Relaxed structures: SrAgTeF

Films of SrAgTeF with (100) faces were cut to different thicknesses. Each has the bulk's composition, and bare surfaces. The in-plane lattice was held at the bulk's, and all atoms relaxed.

SrAgTeF (P4/nmm), relaxed in HSE06:
{"group": "P4/nmm", "origin": 2, "cell": {"a": 4.346, "c": 9.703}, "sites": [["Ag", "2a", 0.25, 0.75, 0], ["F", "2b", 0.25, 0.75, 0.5], ["Sr", "2c", 0.25, 0.25, 0.6347], ["Te", "2c", 0.25, 0.25, 0.1974]]}

SrAgTeF (P4/nmm), relaxed in r2SCAN+SOC:
{"group": "P4/nmm", "origin": 2, "cell": {"a": 4.332, "c": 9.691}, "sites": [["Ag", "2a", 0.25, 0.75, 0], ["F", "2b", 0.25, 0.75, 0.5], ["Sr", "2c", 0.25, 0.25, 0.6344], ["Te", "2c", 0.25, 0.25, 0.1989]]}

The (100) surface of SrAgTeF (P4/nmm), 4.3 Å film, relaxed in HSE06:
8
Lattice="4.3462 0 0 0 9.7025 0 0 0 15.1471" pbc="T T F"
Te 0 1.39 5.82
Ag 2.173 9.617 6.721
F 2.173 5.529 6.866
Sr 2.173 3.242 7.531
Sr 0 6.46 7.616
F 0 4.174 8.281
Ag 0 0.086 8.426
Te 2.173 8.313 9.327

The (100) surface of SrAgTeF (P4/nmm), 4.3 Å film, relaxed in PBEsol:
8
Lattice="4.2923 0 0 0 9.467 0 0 0 15.1471" pbc="T T F"
Te 0 1.319 5.775
Ag 2.146 9.388 6.757
F 2.146 5.4 6.867
Sr 2.146 3.13 7.571
Sr 0 6.337 7.576
F 0 4.067 8.28
Ag 0 0.079 8.39
Te 2.146 8.148 9.373

The (100) surface of SrAgTeF (P4/nmm), 4.3 Å film, relaxed in r2SCAN:
8
Lattice="4.3335 0 0 0 9.687 0 0 0 15.1471" pbc="T T F"
Te 0 1.394 5.793
Ag 2.167 9.631 6.753
F 2.167 5.514 6.866
Sr 2.167 3.229 7.564
Sr 0 6.458 7.583
F 0 4.173 8.281
Ag 0 0.056 8.394
Te 2.167 8.293 9.354

The (100) surface of SrAgTeF (P4/nmm), 6.4 Å film, relaxed in HSE06:
12
Lattice="4.3462 0 0 0 9.7025 0 0 0 17.2943" pbc="T T F"
Te 0 1.844 6.199
F 2.173 5.016 6.61
Sr 0 5.902 6.711
Ag 2.173 0.264 6.794
Ag 0 0.4 8.647
Sr 2.173 3.232 8.647
F 0 4.604 8.647
Te 2.173 7.78 8.647
Ag 2.173 0.264 10.501
Sr 0 5.902 10.584
F 2.173 5.016 10.684
Te 0 1.844 11.095

The (100) surface of SrAgTeF (P4/nmm), 6.4 Å film, relaxed in PBEsol:
12
Lattice="4.2923 0 0 0 9.467 0 0 0 17.2943" pbc="T T F"
Te 0 1.779 6.177
F 2.146 4.87 6.631
Sr 0 5.787 6.717
Ag 2.146 0.255 6.875
Ag 0 0.446 8.647
Sr 2.146 3.16 8.647
F 0 4.49 8.647
Te 2.146 7.568 8.647
Ag 2.146 0.255 10.419
Sr 0 5.787 10.577
F 2.146 4.87 10.663
Te 0 1.779 11.118

The (100) surface of SrAgTeF (P4/nmm), 6.4 Å film, relaxed in r2SCAN:
12
Lattice="4.3335 0 0 0 9.687 0 0 0 17.2943" pbc="T T F"
Te 0 1.842 6.17
F 2.167 4.968 6.651
Sr 0 5.886 6.705
Ag 2.167 0.275 6.866
Ag 0 0.474 8.647
Sr 2.167 3.251 8.647
F 0 4.589 8.647
Te 2.167 7.741 8.647
Ag 2.167 0.275 10.428
F 2.167 4.968 10.643
Sr 0 5.886 10.589
Te 0 1.842 11.124

The (100) surface of SrAgTeF (P4/nmm), 8.6 Å film, relaxed in HSE06:
16
Lattice="4.3462 0 0 0 9.7025 0 0 0 19.4414" pbc="T T F"
Te 0 2.078 6.327
F 2.173 4.98 6.691
Sr 0 5.84 6.743
Ag 2.173 0.479 6.768
Te 2.173 7.891 8.377
Ag 0 0.277 8.662
Sr 2.173 3.383 8.658
F 0 4.762 8.809
F 2.173 4.94 10.633
Sr 0 6.319 10.783
Ag 2.173 9.425 10.779
Te 0 1.812 11.065
Sr 2.173 3.862 12.699
Ag 0 9.224 12.674
F 0 4.723 12.75
Te 2.173 7.625 13.114

The (100) surface of SrAgTeF (P4/nmm), 8.6 Å film, relaxed in PBEsol:
16
Lattice="4.2923 0 0 0 9.467 0 0 0 19.4414" pbc="T T F"
Te 0 1.985 6.336
F 2.146 4.815 6.683
Sr 0 5.683 6.735
Ag 2.146 0.453 6.902
Te 2.146 7.641 8.411
Ag 0 0.251 8.721
Sr 2.146 3.279 8.68
F 0 4.633 8.803
F 2.146 4.834 10.639
Ag 2.146 9.216 10.72
Sr 0 6.188 10.761
Te 0 1.826 11.031
Ag 0 9.013 12.54
Sr 2.146 3.784 12.707
F 0 4.652 12.759
Te 2.146 7.482 13.105

The (100) surface of SrAgTeF (P4/nmm), 8.6 Å film, relaxed in r2SCAN:
16
Lattice="4.3335 0 0 0 9.687 0 0 0 19.4414" pbc="T T F"
Te 0 2.061 6.328
F 2.167 4.928 6.701
Sr 0 5.795 6.718
Ag 2.167 0.488 6.879
Te 2.167 7.83 8.37
Ag 0 0.278 8.71
Sr 2.167 3.378 8.679
F 0 4.743 8.807
F 2.167 4.944 10.634
Ag 2.167 9.409 10.731
Sr 0 6.309 10.762
Te 0 1.857 11.072
Ag 0 9.199 12.562
Sr 2.167 3.892 12.724
F 0 4.759 12.74
Te 2.167 7.626 13.114

The (100) surface of SrAgTeF (P4/nmm), 10.7 Å film, relaxed in HSE06:
20
Lattice="4.3462 0 0 0 9.7025 0 0 0 21.5885" pbc="T T F"
Te 0 2.01 6.244
Ag 2.173 0.419 6.714
F 2.173 4.971 6.655
Sr 0 5.848 6.727
Ag 0 0.129 8.535
Te 2.173 7.82 8.464
Sr 2.173 3.347 8.618
F 0 4.729 8.773
Te 0 1.811 10.794
F 2.173 4.841 10.794
Sr 0 6.12 10.794
Ag 2.173 9.557 10.794
F 0 4.729 12.815
Sr 2.173 3.347 12.97
Ag 0 0.129 13.053
Te 2.173 7.82 13.124
Ag 2.173 0.419 14.874
F 2.173 4.971 14.933
Sr 0 5.848 14.862
Te 0 2.01 15.345

The (100) surface of SrAgTeF (P4/nmm), 10.7 Å film, relaxed in PBEsol:
20
Lattice="4.2923 0 0 0 9.467 0 0 0 21.5885" pbc="T T F"
Te 0 1.901 6.265
F 2.146 4.863 6.641
Sr 0 5.77 6.741
Ag 2.146 0.375 6.867
Ag 0 0.118 8.634
Sr 2.146 3.264 8.609
Te 2.146 7.598 8.552
F 0 4.615 8.755
Te 0 1.836 10.794
F 2.146 4.708 10.794
Sr 0 5.977 10.794
Ag 2.146 9.381 10.794
F 0 4.615 12.834
Ag 0 0.118 12.955
Sr 2.146 3.264 12.98
Te 2.146 7.598 13.037
Ag 2.146 0.375 14.722
Sr 0 5.77 14.847
F 2.146 4.863 14.947
Te 0 1.901 15.324

The (100) surface of SrAgTeF (P4/nmm), 10.7 Å film, relaxed in r2SCAN:
20
Lattice="4.3335 0 0 0 9.687 0 0 0 21.5885" pbc="T T F"
Te 0 2.002 6.245
F 2.167 4.948 6.658
Sr 0 5.839 6.71
Ag 2.167 0.436 6.823
Te 2.167 7.777 8.485
Ag 0 0.117 8.584
Sr 2.167 3.362 8.622
F 0 4.725 8.769
Te 0 1.841 10.794
F 2.167 4.828 10.794
Sr 0 6.115 10.794
Ag 2.167 9.552 10.794
F 0 4.725 12.82
Ag 0 0.117 13.005
Sr 2.167 3.362 12.966
Te 2.167 7.777 13.104
Ag 2.167 0.436 14.766
F 2.167 4.948 14.931
Sr 0 5.839 14.878
Te 0 2.002 15.344

The (100) surface of SrAgTeF (P4/nmm), 10.7 Å film, relaxed in r2SCAN+SOC:
20
Lattice="4.3321 0 0 0 9.6916 0 0 0 21.5885" pbc="T T F"
Te 0 2 6.243
F 2.166 4.951 6.657
Sr 0 5.846 6.711
Ag 2.166 0.435 6.828
Te 2.166 7.78 8.487
Ag 0 0.117 8.587
Sr 2.166 3.362 8.619
F 0 4.727 8.766
Te 0 1.846 10.794
F 2.166 4.828 10.794
Sr 0 6.114 10.794
Ag 2.166 9.56 10.794
F 0 4.727 12.822
Ag 0 0.117 13.001
Sr 2.166 3.362 12.969
Te 2.166 7.78 13.101
Ag 2.166 0.435 14.76
F 2.166 4.951 14.932
Sr 0 5.846 14.877
Te 0 2 15.345
